Relaxed structures: Rh

The outermost plane of Rh on both faces of a (11-20) film of Rh was replaced by Co, Mo or Pd. The film has 12 atoms in its cell. They relaxed, at the in-plane lattice that an earlier step gave it.

A (11-20) film of Rh, about 8 Å thick, relaxed in PBE (Quantum ESPRESSO):
12
Lattice="4.3864 0 0 0 4.7237 0 0 0 19.8126" pbc="T T F"
Rh 3.29 0.735 6.643
Rh 1.097 3.988 6.643
Rh 1.097 1.632 7.864
Rh 3.29 3.092 7.864
Rh 3.29 0.778 9.213
Rh 1.097 3.946 9.213
Rh 1.097 1.584 10.6
Rh 3.29 3.14 10.6
Rh 3.29 0.73 11.949
Rh 1.097 3.994 11.949
Rh 1.097 1.627 13.17
Rh 3.29 3.097 13.17

A (11-20) film of Rh, about 8 Å thick, with Co for the outermost Rh, spin-polarized, relaxed in PBE (Quantum ESPRESSO):
12
Lattice="4.3864 0 0 0 4.7237 0 0 0 19.5271" pbc="T T F"
Co 3.29 0.681 6.603
Co 1.097 4.043 6.603
Rh 1.097 1.605 7.6
Rh 3.29 3.119 7.6
Rh 3.29 0.797 9.098
Rh 1.097 3.927 9.098
Rh 1.097 1.565 10.429
Rh 3.29 3.159 10.429
Rh 3.29 0.757 11.927
Rh 1.097 3.967 11.927
Co 1.097 1.681 12.924
Co 3.29 3.043 12.924

A (11-20) film of Rh, about 8 Å thick, with Mo for the outermost Rh, relaxed in PBE (Quantum ESPRESSO):
12
Lattice="4.3864 0 0 0 4.7237 0 0 0 19.5271" pbc="T T F"
Mo 3.29 0.778 6.46
Mo 1.097 3.946 6.46
Rh 1.097 1.601 7.6
Rh 3.29 3.123 7.6
Rh 3.29 0.79 9.056
Rh 1.097 3.934 9.056
Rh 1.097 1.572 10.471
Rh 3.29 3.152 10.471
Rh 3.29 0.761 11.927
Rh 1.097 3.962 11.927
Mo 1.097 1.584 13.067
Mo 3.29 3.139 13.067

A (11-20) film of Rh, about 8 Å thick, with Pd for the outermost Rh, relaxed in PBE (Quantum ESPRESSO):
12
Lattice="4.3864 0 0 0 4.7237 0 0 0 19.5271" pbc="T T F"
Pd 3.29 0.805 6.382
Pd 1.097 3.919 6.382
Rh 1.097 1.604 7.749
Rh 3.29 3.119 7.749
Rh 3.29 0.762 9.095
Rh 1.097 3.962 9.095
Rh 1.097 1.6 10.432
Rh 3.29 3.123 10.432
Rh 3.29 0.757 11.778
Rh 1.097 3.966 11.778
Pd 1.097 1.557 13.145
Pd 3.29 3.167 13.145
